Relaxed structures: Ta2Nb2CN2

In Ta2Nb2CN2, a fraction x of the C atoms was replaced by Si. Every composition used one cell of 14 atoms with 2 of these sites, and the atoms and the lattice relaxed.

Ta2Nb2CN2 (F222), relaxed in PBEsol (VASP):
{"group": "F222", "cell": {"a": 6.191, "b": 6.204, "c": 8.624}, "sites": [["C", "4d", 0.25, 0.25, 0.75], ["N", "4a", 0, 0, 0], ["N", "4c", 0.25, 0.25, 0.25], ["Nb", "8g", 0, 0, 0.2532], ["Ta", "8h", 0.25, 0.25, 0.5008]]}

Ta2Nb2SiN2 (F222), relaxed in PBEsol (VASP):
{"group": "F222", "cell": {"a": 6.528, "b": 6.53, "c": 9.01}, "sites": [["N", "4a", 0, 0, 0], ["N", "4c", 0.25, 0.25, 0.25], ["Nb", "8g", 0, 0, 0.2389], ["Si", "4d", 0.25, 0.25, 0.75], ["Ta", "8h", 0.25, 0.25, 0.0195]]}
